Monoclinic SrPb5Te6 from first principles

SrPb5Te6 was derived from SrSn5Te6 (C2/m) by replacing Sn by Pb.

How was it computed?
We optimised the atoms and lattice with plane-wave HSE06 in VASP, keeping the symmetry. We then ran MVS (VASP) on the result. For comparison we relaxed it with r2SCAN (VASP) and the machine-learned potential PET-OMat-S.

Computing times, on virtual CPUs of a shared Intel Xeon server
Method | k-points | One run
HSE06 (VASP) | 2×2×2 | 6.1 min on 8 CPUs
r2SCAN (VASP) | 4×4×4 | 5.4 min on 8 CPUs
LAK (VASP) | 4×4×4 | 17 min on 2 CPUs
MVS (VASP) | 4×4×4 | 13 min on 2 CPUs
r2SCANh (VASP) | 2×2×2 | 2.1 min on 16 CPUs
PET-OMat-S | n/a | under 1 s on 1 CPU
One run is the wall time to compute the 12-atom cell from scratch, at fixed geometry with those k-points, plus any analysis of its bands, orbitals and charges, which differs between methods. Semilocal runs correct the energies, forces and stresses of HSE06 (VASP) for a coarse k-mesh, and a single run's time leaves them out.

Spin-orbit coupling is left out of the properties listed below, though the crystal holds Pb and Te. MVS is the meta-GGA “made very simple”, a forerunner of SCAN. The HSE06 k-mesh is coarse, which can put its gap about 0.05 eV off.

Where are the atoms?
data_SrPb5Te6
_symmetry_space_group_name_H-M 'C2/m'
_symmetry_Int_Tables_number 12
_cell_length_a 8.024
_cell_length_b 13.901
_cell_length_c 8.024
_cell_angle_alpha 90
_cell_angle_beta 109.46
_cell_angle_gamma 90
loop_
_atom_site_label
_atom_site_fract_x
_atom_site_fract_y
_atom_site_fract_z
Sr1 0 0 0
Pb1 0 0.5 0.5
Pb2 0 0.3335 0
Pb3 0 0.1659 0.5
Te1 0.7459 0 0.2508
Te2 0.2531 0.1688 0.2526

Sr has 6 Te at 3.31 to 3.32 Å.

What does the calculation predict?
Property | Method and value
Band gap (eV) | HSE06 gives 1.55, r2SCAN gives 1.42, MVS gives 1.68
Formation energy (eV/atom) | HSE06 gives −0.709, r2SCAN gives −0.758, PET-OMat-S gives −0.629
Volume per atom (Å³) | HSE06 gives 35.16, r2SCAN gives 35.47, PET-OMat-S gives 35.96
Bulk modulus (GPa) | PET-OMat-S gives 38
Harmonic-mean electron mass (m_e) | HSE06 gives 0.168, r2SCAN gives 0.178
Harmonic-mean hole mass (m_e) | HSE06 gives 0.21, r2SCAN gives 0.22

In HSE06 the gap is direct; the valence edge is mainly Te p and Pb s; the conduction edge is mainly Pb p and Te s. PBEsol in the program GPAW disagrees on the band gap, giving 0.95 eV.

What is known of its stability?
At 0 K, PET-OMat-S finds no imaginary vibration at the zone centre.